Relaxed structures: GaAlSb2

One point defect at a time was put into GaAlSb2: Sb vacancy (site 1 of 6); Ga-on-Sb antisite (site 6 of 6). The perfect cell has 36 atoms. Its lattice was held, and the atoms relaxed.

GaAlSb2 (P3m1), relaxed in LDA (VASP):
{"group": "P3m1", "cell": {"a": 4.294, "c": 21.25}, "sites": [["Al", "1a", 0, 0, 0.1672], ["Al", "1a", 0, 0, 0.5005], ["Al", "1c", "2/3", "1/3", 0.9992], ["Ga", "1a", 0, 0, 0.8327], ["Ga", "1c", "2/3", "1/3", 0.3341], ["Ga", "1c", "2/3", "1/3", 0.6674], ["Sb", "1a", 0, 0, 0.2925], ["Sb", "1a", 0, 0, 0.6258], ["Sb", "1a", 0, 0, 0.9566], ["Sb", "1c", "2/3", "1/3", 0.1244], ["Sb", "1c", "2/3", "1/3", 0.458], ["Sb", "1c", "2/3", "1/3", 0.7913]]}

A neutral Sb vacancy (site 1 of 6) in GaAlSb2 (P3m1), 36-atom cell, relaxed in LDA (VASP):
{"group": "P31m", "cell": {"a": 7.438, "c": 21.25}, "sites": [["Al", "1a", 0, 0, 0.4995], ["Al", "1a", 0, 0, 0.7881], ["Al", "2b", "1/3", "2/3", 0.5117], ["Al", "2b", "1/3", "2/3", 0.8329], ["Al", "3c", 0, 0.3227, 0.9923], ["Ga", "1a", 0, 0, 0.1691], ["Ga", "2b", "1/3", "2/3", 0.1614], ["Ga", "3c", 0, 0.288, 0.681], ["Ga", "3c", 0, 0.3394, 0.3348], ["Sb", "1a", 0, 0, 0.0446], ["Sb", "1a", 0, 0, 0.3734], ["Sb", "2b", "1/3", "2/3", 0.0351], ["Sb", "2b", "1/3", "2/3", 0.3819], ["Sb", "2b", "1/3", "2/3", 0.7089], ["Sb", "3c", 0, 0.3078, 0.8653], ["Sb", "3c", 0, 0.3215, 0.5531], ["Sb", "3c", 0, 0.3384, 0.2084]]}

A neutral Ga-on-Sb antisite (site 6 of 6) in GaAlSb2 (P3m1), 36-atom cell, relaxed in LDA (VASP):
{"group": "P31m", "cell": {"a": 7.438, "c": 21.25}, "sites": [["Al", "1a", 0, 0, 0.0008], ["Al", "2b", "1/3", "2/3", 0.0019], ["Al", "3c", 0, 0.6661, 0.4985], ["Al", "3c", 0, 0.6663, 0.833], ["Ga", "1a", 0, 0, 0.2119], ["Ga", "1a", 0, 0, 0.3248], ["Ga", "1a", 0, 0, 0.6653], ["Ga", "2b", "1/3", "2/3", 0.3314], ["Ga", "2b", "1/3", "2/3", 0.6656], ["Ga", "3c", 0, 0.6897, 0.1694], ["Sb", "1a", 0, 0, 0.5416], ["Sb", "1a", 0, 0, 0.8755], ["Sb", "2b", "1/3", "2/3", 0.2076], ["Sb", "2b", "1/3", "2/3", 0.542], ["Sb", "2b", "1/3", "2/3", 0.8763], ["Sb", "3c", 0, 0.6667, 0.7076], ["Sb", "3c", 0, 0.6669, 0.0452], ["Sb", "3c", 0, 0.6699, 0.3734]]}
